Relaxed structures: C4H12Al2B12Cl12

Hydrostatic pressure was applied to C4H12Al2B12Cl12. The atoms and the lattice relaxed at each pressure.

C4H12Al2B12Cl12 (P21/c), relaxed in HSE06+D3 (VASP):
{"group": "P2_1/c", "cell": {"a": 8.954, "b": 10.422, "c": 14.219, "beta": 96.85}, "sites": [["Al", "4e", 0.1528, 0.2167, 0.3413], ["B", "4e", 0.3226, 0.0494, 0.9809], ["B", "4e", 0.364, 0.6155, 0.4991], ["B", "4e", 0.3998, 0.5022, 0.5952], ["B", "4e", 0.4043, 0.5385, 0.3922], ["B", "4e", 0.4622, 0.1452, 0.0482], ["B", "4e", 0.4648, 0.1201, 0.9245], ["C", "4e", 0.0547, 0.2186, 0.723], ["C", "4e", 0.1264, 0.0641, 0.4138], ["Cl", "4e", 0.1322, 0.1092, 0.9546], ["Cl", "4e", 0.2251, 0.7361, 0.5006], ["Cl", "4e", 0.2941, 0.5108, 0.6932], ["Cl", "4e", 0.3023, 0.5745, 0.2809], ["Cl", "4e", 0.4192, 0.247, 0.3441], ["Cl", "4e", 0.4225, 0.2022, 0.5938], ["H", "4e", 0.0095, 0.0323, 0.4016], ["H", "4e", 0.0358, 0.2034, 0.1716], ["H", "4e", 0.0552, 0.6787, 0.7672], ["H", "4e", 0.1206, 0.1443, 0.6931], ["H", "4e", 0.1552, 0.0807, 0.4896], ["H", "4e", 0.1968, 0.5145, 0.8938]]}

C4H12Al2B12Cl12 (P21/c), relaxed in rVV10 (our DFT code):
{"group": "P2_1/c", "cell": {"a": 8.831, "b": 10.291, "c": 13.964, "beta": 95.92}, "sites": [["Al", "4e", 0.1488, 0.2081, 0.3366], ["B", "4e", 0.3197, 0.0509, 0.9819], ["B", "4e", 0.3616, 0.6167, 0.5003], ["B", "4e", 0.398, 0.5014, 0.5979], ["B", "4e", 0.4029, 0.539, 0.3906], ["B", "4e", 0.4619, 0.148, 0.0495], ["B", "4e", 0.4652, 0.1218, 0.9231], ["C", "4e", 0.0493, 0.2196, 0.7182], ["C", "4e", 0.126, 0.0558, 0.4155], ["Cl", "4e", 0.1246, 0.1116, 0.9568], ["Cl", "4e", 0.2198, 0.7407, 0.5044], ["Cl", "4e", 0.2892, 0.5121, 0.7], ["Cl", "4e", 0.2983, 0.575, 0.2767], ["Cl", "4e", 0.4222, 0.1947, 0.5958], ["Cl", "4e", 0.4231, 0.2413, 0.3408], ["H", "4e", 0.0078, 0.0209, 0.4066], ["H", "4e", 0.0289, 0.2043, 0.1633], ["H", "4e", 0.0618, 0.6786, 0.7691], ["H", "4e", 0.1181, 0.1427, 0.6898], ["H", "4e", 0.1568, 0.0783, 0.4919], ["H", "4e", 0.1995, 0.5242, 0.8964]]}

C4H12Al2B12Cl12 (P21/c), relaxed in r2SCAN+D3(BJ) (our DFT code):
{"group": "P2_1/c", "cell": {"a": 8.878, "b": 10.339, "c": 14.044, "beta": 96.3}, "sites": [["Al", "4e", 0.1519, 0.2146, 0.3398], ["B", "4e", 0.3214, 0.0501, 0.9815], ["B", "4e", 0.3626, 0.6163, 0.5], ["B", "4e", 0.3989, 0.5015, 0.597], ["B", "4e", 0.4035, 0.5391, 0.3913], ["B", "4e", 0.4622, 0.1469, 0.0488], ["B", "4e", 0.4651, 0.1207, 0.9235], ["C", "4e", 0.0532, 0.2195, 0.7208], ["C", "4e", 0.1257, 0.0614, 0.4142], ["Cl", "4e", 0.1287, 0.1105, 0.9555], ["Cl", "4e", 0.2222, 0.7382, 0.5031], ["Cl", "4e", 0.2919, 0.5101, 0.6972], ["Cl", "4e", 0.3001, 0.5748, 0.2787], ["Cl", "4e", 0.4203, 0.2447, 0.3419], ["Cl", "4e", 0.4219, 0.1983, 0.5944], ["H", "4e", 0.0086, 0.0278, 0.4028], ["H", "4e", 0.0333, 0.2025, 0.1686], ["H", "4e", 0.0571, 0.6783, 0.769], ["H", "4e", 0.1201, 0.1451, 0.6901], ["H", "4e", 0.1537, 0.0793, 0.4905], ["H", "4e", 0.1976, 0.5178, 0.8947]]}

C4H12Al2B12Cl12 (P21/c), relaxed in r2SCAN+D4 (our DFT code):
{"group": "P2_1/c", "cell": {"a": 8.9, "b": 10.386, "c": 14.098, "beta": 96.31}, "sites": [["Al", "4e", 0.1523, 0.2162, 0.3404], ["B", "4e", 0.3218, 0.0497, 0.9814], ["B", "4e", 0.363, 0.6159, 0.4998], ["B", "4e", 0.3988, 0.5017, 0.5965], ["B", "4e", 0.4041, 0.5389, 0.3916], ["B", "4e", 0.462, 0.1461, 0.0486], ["B", "4e", 0.4653, 0.1203, 0.9238], ["C", "4e", 0.0541, 0.2184, 0.7217], ["C", "4e", 0.1249, 0.0634, 0.4138], ["Cl", "4e", 0.1295, 0.1098, 0.9555], ["Cl", "4e", 0.2226, 0.7372, 0.5023], ["Cl", "4e", 0.2919, 0.5098, 0.6963], ["Cl", "4e", 0.3014, 0.5745, 0.2793], ["Cl", "4e", 0.4203, 0.2457, 0.3424], ["Cl", "4e", 0.4212, 0.2001, 0.5943], ["H", "4e", 0.0077, 0.0308, 0.4022], ["H", "4e", 0.0344, 0.2039, 0.1697], ["H", "4e", 0.0561, 0.6775, 0.7683], ["H", "4e", 0.1205, 0.1442, 0.691], ["H", "4e", 0.1528, 0.0803, 0.49], ["H", "4e", 0.1958, 0.5159, 0.8941]]}

C4H12Al2B12Cl12 (P21/c), at 1 GPa, relaxed in HSE06+D3 (VASP):
{"group": "P2_1/c", "cell": {"a": 8.729, "b": 10.163, "c": 13.73, "beta": 96.56}, "sites": [["Al", "4e", 0.147, 0.2136, 0.3343], ["B", "4e", 0.3176, 0.0486, 0.9797], ["B", "4e", 0.3626, 0.6192, 0.5004], ["B", "4e", 0.3966, 0.5009, 0.5985], ["B", "4e", 0.4032, 0.5424, 0.3888], ["B", "4e", 0.4589, 0.1496, 0.0483], ["B", "4e", 0.463, 0.1206, 0.9209], ["C", "4e", 0.0504, 0.2206, 0.7115], ["C", "4e", 0.1165, 0.0642, 0.4151], ["Cl", "4e", 0.1221, 0.1059, 0.95], ["Cl", "4e", 0.2243, 0.7452, 0.5056], ["Cl", "4e", 0.2876, 0.5129, 0.6998], ["Cl", "4e", 0.2983, 0.5801, 0.2743], ["Cl", "4e", 0.418, 0.2437, 0.338], ["Cl", "4e", 0.4181, 0.1916, 0.5909], ["H", "4e", 0.0026, 0.0222, 0.3942], ["H", "4e", 0.0287, 0.1989, 0.1592], ["H", "4e", 0.0606, 0.6756, 0.7795], ["H", "4e", 0.1225, 0.148, 0.6804], ["H", "4e", 0.1242, 0.0926, 0.492], ["H", "4e", 0.2019, 0.5126, 0.9085]]}

C4H12Al2B12Cl12 (P21/c), at 1 GPa, relaxed in rVV10 (our DFT code):
{"group": "P2_1/c", "cell": {"a": 8.659, "b": 10.059, "c": 13.599, "beta": 96.34}, "sites": [["Al", "4e", 0.1431, 0.2064, 0.3285], ["B", "4e", 0.3152, 0.0499, 0.9802], ["B", "4e", 0.361, 0.6202, 0.5008], ["B", "4e", 0.3959, 0.5007, 0.6], ["B", "4e", 0.4014, 0.5425, 0.3875], ["B", "4e", 0.459, 0.1519, 0.0496], ["B", "4e", 0.4627, 0.1224, 0.9203], ["C", "4e", 0.0471, 0.2226, 0.7047], ["C", "4e", 0.1146, 0.0588, 0.4154], ["Cl", "4e", 0.1157, 0.1077, 0.9504], ["Cl", "4e", 0.2211, 0.7497, 0.5084], ["Cl", "4e", 0.2847, 0.5166, 0.704], ["Cl", "4e", 0.293, 0.5796, 0.2706], ["Cl", "4e", 0.4201, 0.1848, 0.5931], ["Cl", "4e", 0.4209, 0.2378, 0.3362], ["H", "4e", 0.0048, 0.5213, 0.0969], ["H", "4e", 0.0224, 0.1967, 0.151], ["H", "4e", 0.0637, 0.6744, 0.7853], ["H", "4e", 0.123, 0.1503, 0.6737], ["H", "4e", 0.1377, 0.0905, 0.4928], ["H", "4e", 0.1935, 0.5238, 0.9043]]}

C4H12Al2B12Cl12 (P21/c), at 1 GPa, relaxed in r2SCAN+D3(BJ) (our DFT code):
{"group": "P2_1/c", "cell": {"a": 8.661, "b": 10.086, "c": 13.613, "beta": 96.54}, "sites": [["Al", "4e", 0.1433, 0.2142, 0.3312], ["B", "4e", 0.3159, 0.048, 0.9793], ["B", "4e", 0.3622, 0.6206, 0.501], ["B", "4e", 0.3956, 0.5003, 0.5994], ["B", "4e", 0.4027, 0.5442, 0.3879], ["B", "4e", 0.4576, 0.1512, 0.0481], ["B", "4e", 0.4622, 0.1205, 0.9197], ["C", "4e", 0.0482, 0.2215, 0.7061], ["C", "4e", 0.1102, 0.0654, 0.4138], ["Cl", "4e", 0.1176, 0.1046, 0.9482], ["Cl", "4e", 0.2236, 0.7488, 0.5081], ["Cl", "4e", 0.2849, 0.5134, 0.7019], ["Cl", "4e", 0.2958, 0.582, 0.2721], ["Cl", "4e", 0.4158, 0.1874, 0.5895], ["Cl", "4e", 0.4166, 0.2428, 0.3352], ["H", "4e", 0.0058, 0.5246, 0.1054], ["H", "4e", 0.0231, 0.1958, 0.1552], ["H", "4e", 0.0617, 0.672, 0.7869], ["H", "4e", 0.1203, 0.0949, 0.4913], ["H", "4e", 0.1236, 0.1526, 0.6727], ["H", "4e", 0.1936, 0.5142, 0.9073]]}

C4H12Al2B12Cl12 (P21/c), at 1 GPa, relaxed in r2SCAN+D4 (our DFT code):
{"group": "P2_1/c", "cell": {"a": 8.679, "b": 10.12, "c": 13.638, "beta": 96.45}, "sites": [["Al", "4e", 0.1447, 0.2137, 0.3325], ["B", "4e", 0.3164, 0.0484, 0.9797], ["B", "4e", 0.362, 0.6199, 0.501], ["B", "4e", 0.396, 0.5004, 0.5994], ["B", "4e", 0.4026, 0.5434, 0.3882], ["B", "4e", 0.4584, 0.1507, 0.0484], ["B", "4e", 0.4627, 0.1205, 0.9201], ["C", "4e", 0.049, 0.2215, 0.7081], ["C", "4e", 0.1139, 0.064, 0.4143], ["Cl", "4e", 0.1188, 0.1058, 0.9494], ["Cl", "4e", 0.223, 0.7473, 0.5075], ["Cl", "4e", 0.2857, 0.5131, 0.7019], ["Cl", "4e", 0.296, 0.5809, 0.2726], ["Cl", "4e", 0.4168, 0.1887, 0.5903], ["Cl", "4e", 0.4175, 0.243, 0.336], ["H", "4e", 0.0003, 0.5208, 0.1057], ["H", "4e", 0.025, 0.1967, 0.1566], ["H", "4e", 0.0613, 0.6732, 0.7845], ["H", "4e", 0.1218, 0.0928, 0.4917], ["H", "4e", 0.1236, 0.1515, 0.6753], ["H", "4e", 0.1998, 0.5132, 0.9081]]}

C4H12Al2B12Cl12 (P21/c), at 2 GPa, relaxed in HSE06+D3 (VASP):
{"group": "P2_1/c", "cell": {"a": 8.598, "b": 9.946, "c": 13.434, "beta": 96.52}, "sites": [["Al", "4e", 0.1448, 0.2103, 0.3278], ["B", "4e", 0.3145, 0.0488, 0.9788], ["B", "4e", 0.3617, 0.6217, 0.5013], ["B", "4e", 0.3947, 0.0005, 0.1004], ["B", "4e", 0.4024, 0.5453, 0.3868], ["B", "4e", 0.4573, 0.1535, 0.0483], ["B", "4e", 0.4622, 0.1212, 0.9186], ["C", "4e", 0.0494, 0.2237, 0.7016], ["C", "4e", 0.1117, 0.0638, 0.415], ["Cl", "4e", 0.1162, 0.1043, 0.9453], ["Cl", "4e", 0.2242, 0.7485, 0.0098], ["Cl", "4e", 0.2837, 0.5154, 0.7037], ["Cl", "4e", 0.2944, 0.5835, 0.2702], ["Cl", "4e", 0.4182, 0.2409, 0.3338], ["Cl", "4e", 0.4188, 0.182, 0.5884], ["H", "4e", 0.0041, 0.521, 0.1049], ["H", "4e", 0.0254, 0.193, 0.1495], ["H", "4e", 0.0617, 0.6746, 0.7905], ["H", "4e", 0.1193, 0.0984, 0.4922], ["H", "4e", 0.1255, 0.1528, 0.6689], ["H", "4e", 0.1978, 0.5159, 0.9114]]}

C4H12Al2B12Cl12 (P21/c), at 2 GPa, relaxed in rVV10 (our DFT code):
{"group": "P2_1/c", "cell": {"a": 8.53, "b": 9.895, "c": 13.377, "beta": 96.53}, "sites": [["Al", "4e", 0.139, 0.2055, 0.3229], ["B", "4e", 0.3116, 0.0488, 0.9787], ["B", "4e", 0.3608, 0.6229, 0.5013], ["B", "4e", 0.3938, 0.0002, 0.1011], ["B", "4e", 0.4009, 0.5458, 0.3857], ["B", "4e", 0.4562, 0.155, 0.049], ["B", "4e", 0.461, 0.1222, 0.9181], ["C", "4e", 0.0446, 0.2259, 0.6955], ["C", "4e", 0.1071, 0.0622, 0.4154], ["Cl", "4e", 0.1089, 0.1037, 0.9443], ["Cl", "4e", 0.223, 0.7435, 0.0124], ["Cl", "4e", 0.2805, 0.5196, 0.7062], ["Cl", "4e", 0.2902, 0.5834, 0.2669], ["Cl", "4e", 0.418, 0.1771, 0.5896], ["Cl", "4e", 0.4191, 0.237, 0.3321], ["H", "4e", 0.0123, 0.5208, 0.0998], ["H", "4e", 0.0193, 0.19, 0.1428], ["H", "4e", 0.0675, 0.675, 0.7968], ["H", "4e", 0.1221, 0.1011, 0.4925], ["H", "4e", 0.1237, 0.1552, 0.6632], ["H", "4e", 0.1914, 0.5206, 0.9113]]}

C4H12Al2B12Cl12 (P21/c), at 2 GPa, relaxed in r2SCAN+D3(BJ) (our DFT code):
{"group": "P2_1/c", "cell": {"a": 8.527, "b": 9.898, "c": 13.365, "beta": 96.64}, "sites": [["Al", "4e", 0.1396, 0.2118, 0.3261], ["B", "4e", 0.3124, 0.0476, 0.9783], ["B", "4e", 0.3615, 0.6233, 0.5015], ["B", "4e", 0.3937, 0.0004, 0.1009], ["B", "4e", 0.4018, 0.5468, 0.386], ["B", "4e", 0.4555, 0.1546, 0.0482], ["B", "4e", 0.4608, 0.121, 0.9178], ["C", "4e", 0.0452, 0.2261, 0.6976], ["C", "4e", 0.1037, 0.0659, 0.4139], ["Cl", "4e", 0.1111, 0.1022, 0.9434], ["Cl", "4e", 0.2244, 0.7445, 0.0118], ["Cl", "4e", 0.2813, 0.5173, 0.705], ["Cl", "4e", 0.2922, 0.5845, 0.2681], ["Cl", "4e", 0.415, 0.1791, 0.5871], ["Cl", "4e", 0.4155, 0.2404, 0.3317], ["H", "4e", 0.0124, 0.522, 0.107], ["H", "4e", 0.0185, 0.1876, 0.148], ["H", "4e", 0.0656, 0.6736, 0.7972], ["H", "4e", 0.1082, 0.1016, 0.4912], ["H", "4e", 0.1236, 0.1593, 0.6622], ["H", "4e", 0.1907, 0.5144, 0.9129]]}

C4H12Al2B12Cl12 (P21/c), at 2 GPa, relaxed in r2SCAN+D4 (our DFT code):
{"group": "P2_1/c", "cell": {"a": 8.544, "b": 9.927, "c": 13.387, "beta": 96.61}, "sites": [["Al", "4e", 0.1407, 0.2115, 0.3271], ["B", "4e", 0.313, 0.048, 0.9786], ["B", "4e", 0.3613, 0.6226, 0.5014], ["B", "4e", 0.3941, 0.0004, 0.1009], ["B", "4e", 0.4016, 0.5461, 0.3861], ["B", "4e", 0.4563, 0.1541, 0.0484], ["B", "4e", 0.4612, 0.121, 0.9181], ["C", "4e", 0.0457, 0.226, 0.6992], ["C", "4e", 0.1067, 0.0648, 0.4144], ["Cl", "4e", 0.1122, 0.1033, 0.9445], ["Cl", "4e", 0.2237, 0.7459, 0.0112], ["Cl", "4e", 0.282, 0.5167, 0.7048], ["Cl", "4e", 0.2922, 0.5835, 0.2684], ["Cl", "4e", 0.416, 0.1803, 0.5878], ["Cl", "4e", 0.4162, 0.2405, 0.3323], ["H", "4e", 0.0082, 0.5194, 0.1069], ["H", "4e", 0.0184, 0.1883, 0.1494], ["H", "4e", 0.0646, 0.6732, 0.7952], ["H", "4e", 0.1102, 0.0996, 0.4916], ["H", "4e", 0.1241, 0.1593, 0.6638], ["H", "4e", 0.1952, 0.5139, 0.9131]]}

C4H12Al2B12Cl12 (P21/c), at 2 GPa, relaxed in vdW-DF-cx (SIESTA):
{"group": "P2_1/c", "cell": {"a": 8.533, "b": 9.908, "c": 13.283, "beta": 96.2}, "sites": [["Al", "4e", 0.1477, 0.2025, 0.3186], ["B", "4e", 0.3084, 0.0508, 0.9778], ["B", "4e", 0.3574, 0.6232, 0.5031], ["B", "4e", 0.3909, 0.0048, 0.1039], ["B", "4e", 0.3996, 0.5491, 0.3836], ["B", "4e", 0.4563, 0.1601, 0.0483], ["B", "4e", 0.4622, 0.121, 0.915], ["C", "4e", 0.051, 0.231, 0.69], ["C", "4e", 0.1109, 0.0651, 0.4163], ["Cl", "4e", 0.1064, 0.1029, 0.9379], ["Cl", "4e", 0.2204, 0.7433, 0.018], ["Cl", "4e", 0.2782, 0.5192, 0.7108], ["Cl", "4e", 0.285, 0.5841, 0.265], ["Cl", "4e", 0.4246, 0.1678, 0.5833], ["Cl", "4e", 0.4247, 0.24, 0.3261], ["H", "4e", 0.0069, 0.5158, 0.1047], ["H", "4e", 0.0176, 0.1815, 0.1379], ["H", "4e", 0.0601, 0.673, 0.8019], ["H", "4e", 0.1094, 0.1106, 0.4937], ["H", "4e", 0.1345, 0.1645, 0.6525], ["H", "4e", 0.2034, 0.5161, 0.9223]]}

C4H12Al2B12Cl12 (P21/c), at 3 GPa, relaxed in HSE06+D3 (VASP):
{"group": "P2_1/c", "cell": {"a": 8.487, "b": 9.797, "c": 13.233, "beta": 96.42}, "sites": [["Al", "4e", 0.1444, 0.2064, 0.3243], ["B", "4e", 0.3121, 0.0497, 0.9785], ["B", "4e", 0.3601, 0.6228, 0.502], ["B", "4e", 0.3934, 0.0017, 0.1019], ["B", "4e", 0.401, 0.5467, 0.3854], ["B", "4e", 0.457, 0.1565, 0.0485], ["B", "4e", 0.4619, 0.1218, 0.9173], ["C", "4e", 0.0477, 0.2277, 0.6965], ["C", "4e", 0.1109, 0.0617, 0.4157], ["Cl", "4e", 0.1119, 0.1047, 0.9429], ["Cl", "4e", 0.2227, 0.7449, 0.0133], ["Cl", "4e", 0.2809, 0.5174, 0.7067], ["Cl", "4e", 0.2903, 0.5839, 0.2675], ["Cl", "4e", 0.4195, 0.2387, 0.3312], ["Cl", "4e", 0.4209, 0.1749, 0.587], ["H", "4e", 0.0049, 0.5158, 0.1048], ["H", "4e", 0.0181, 0.1866, 0.1456], ["H", "4e", 0.0617, 0.6733, 0.7952], ["H", "4e", 0.115, 0.1005, 0.4929], ["H", "4e", 0.1276, 0.1604, 0.6613], ["H", "4e", 0.2003, 0.5179, 0.9154]]}

C4H12Al2B12Cl12 (P21/c), at 3 GPa, relaxed in rVV10 (our DFT code):
{"group": "P2_1/c", "cell": {"a": 8.425, "b": 9.758, "c": 13.226, "beta": 96.66}, "sites": [["Al", "4e", 0.1358, 0.2043, 0.3188], ["B", "4e", 0.3087, 0.0482, 0.9777], ["B", "4e", 0.3604, 0.625, 0.5018], ["B", "4e", 0.3921, 0.0009, 0.102], ["B", "4e", 0.4004, 0.5481, 0.3846], ["B", "4e", 0.4542, 0.1576, 0.0487], ["B", "4e", 0.4597, 0.1222, 0.9168], ["C", "4e", 0.0429, 0.2286, 0.689], ["C", "4e", 0.1023, 0.064, 0.4153], ["Cl", "4e", 0.1036, 0.1009, 0.9396], ["Cl", "4e", 0.2244, 0.7381, 0.0155], ["Cl", "4e", 0.278, 0.5226, 0.7081], ["Cl", "4e", 0.2876, 0.5858, 0.2645], ["Cl", "4e", 0.4176, 0.1707, 0.5874], ["Cl", "4e", 0.4178, 0.236, 0.3293], ["H", "4e", 0.0176, 0.5203, 0.1005], ["H", "4e", 0.0187, 0.1849, 0.1366], ["H", "4e", 0.0709, 0.6769, 0.8053], ["H", "4e", 0.1143, 0.1077, 0.492], ["H", "4e", 0.124, 0.158, 0.6564], ["H", "4e", 0.1895, 0.5191, 0.9149]]}

C4H12Al2B12Cl12 (P21/c), at 3 GPa, relaxed in r2SCAN+D3(BJ) (our DFT code):
{"group": "P2_1/c", "cell": {"a": 8.421, "b": 9.75, "c": 13.192, "beta": 96.64}, "sites": [["Al", "4e", 0.1374, 0.21, 0.322], ["B", "4e", 0.3097, 0.0475, 0.9776], ["B", "4e", 0.3608, 0.6252, 0.502], ["B", "4e", 0.392, 0.0012, 0.102], ["B", "4e", 0.4012, 0.5489, 0.3847], ["B", "4e", 0.4539, 0.1575, 0.0481], ["B", "4e", 0.46, 0.1213, 0.9165], ["C", "4e", 0.0435, 0.2293, 0.6913], ["C", "4e", 0.1, 0.0662, 0.4139], ["Cl", "4e", 0.1062, 0.1004, 0.9395], ["Cl", "4e", 0.225, 0.7394, 0.0149], ["Cl", "4e", 0.2784, 0.5204, 0.7072], ["Cl", "4e", 0.2894, 0.5861, 0.2655], ["Cl", "4e", 0.4152, 0.2389, 0.3288], ["Cl", "4e", 0.4153, 0.1721, 0.5851], ["H", "4e", 0.0159, 0.1819, 0.1424], ["H", "4e", 0.0164, 0.52, 0.1073], ["H", "4e", 0.0679, 0.6746, 0.8048], ["H", "4e", 0.1018, 0.1063, 0.4909], ["H", "4e", 0.1244, 0.1637, 0.6548], ["H", "4e", 0.1896, 0.5143, 0.9161]]}

C4H12Al2B12Cl12 (P21/c), at 3 GPa, relaxed in r2SCAN+D4 (our DFT code):
{"group": "P2_1/c", "cell": {"a": 8.436, "b": 9.776, "c": 13.211, "beta": 96.66}, "sites": [["Al", "4e", 0.1379, 0.2099, 0.3227], ["B", "4e", 0.3101, 0.0477, 0.9777], ["B", "4e", 0.3607, 0.6247, 0.502], ["B", "4e", 0.3924, 0.0012, 0.1019], ["B", "4e", 0.401, 0.5485, 0.3848], ["B", "4e", 0.4545, 0.157, 0.0482], ["B", "4e", 0.4602, 0.1212, 0.9167], ["C", "4e", 0.0436, 0.2295, 0.6923], ["C", "4e", 0.102, 0.0656, 0.4142], ["Cl", "4e", 0.107, 0.1011, 0.9402], ["Cl", "4e", 0.2246, 0.7405, 0.0146], ["Cl", "4e", 0.2791, 0.5198, 0.7071], ["Cl", "4e", 0.2895, 0.5856, 0.2657], ["Cl", "4e", 0.4155, 0.2392, 0.3292], ["Cl", "4e", 0.4158, 0.1732, 0.5855], ["H", "4e", 0.0135, 0.5183, 0.1071], ["H", "4e", 0.0153, 0.182, 0.1436], ["H", "4e", 0.0673, 0.6744, 0.8036], ["H", "4e", 0.1031, 0.1051, 0.4912], ["H", "4e", 0.1245, 0.1644, 0.6556], ["H", "4e", 0.1926, 0.5138, 0.9163]]}

C4H12Al2B12Cl12 (P21/c), at 3 GPa, relaxed in vdW-DF-cx (SIESTA):
{"group": "P2_1/c", "cell": {"a": 8.383, "b": 9.759, "c": 13.159, "beta": 96.41}, "sites": [["Al", "4e", 0.1417, 0.2013, 0.3143], ["B", "4e", 0.304, 0.0501, 0.9769], ["B", "4e", 0.3564, 0.6257, 0.5032], ["B", "4e", 0.3885, 0.0049, 0.1044], ["B", "4e", 0.3984, 0.5513, 0.3826], ["B", "4e", 0.4537, 0.1628, 0.0482], ["B", "4e", 0.4603, 0.1214, 0.9141], ["C", "4e", 0.0477, 0.2345, 0.6827], ["C", "4e", 0.105, 0.0662, 0.4156], ["Cl", "4e", 0.0987, 0.1002, 0.9327], ["Cl", "4e", 0.2219, 0.7364, 0.021], ["Cl", "4e", 0.2756, 0.5235, 0.7124], ["Cl", "4e", 0.282, 0.5855, 0.2624], ["Cl", "4e", 0.4227, 0.2387, 0.3237], ["Cl", "4e", 0.424, 0.1616, 0.582], ["H", "4e", 0.0131, 0.5134, 0.1049], ["H", "4e", 0.0155, 0.1752, 0.1315], ["H", "4e", 0.0658, 0.6749, 0.8125], ["H", "4e", 0.1014, 0.116, 0.4921], ["H", "4e", 0.135, 0.1689, 0.6455], ["H", "4e", 0.2015, 0.5142, 0.9245]]}
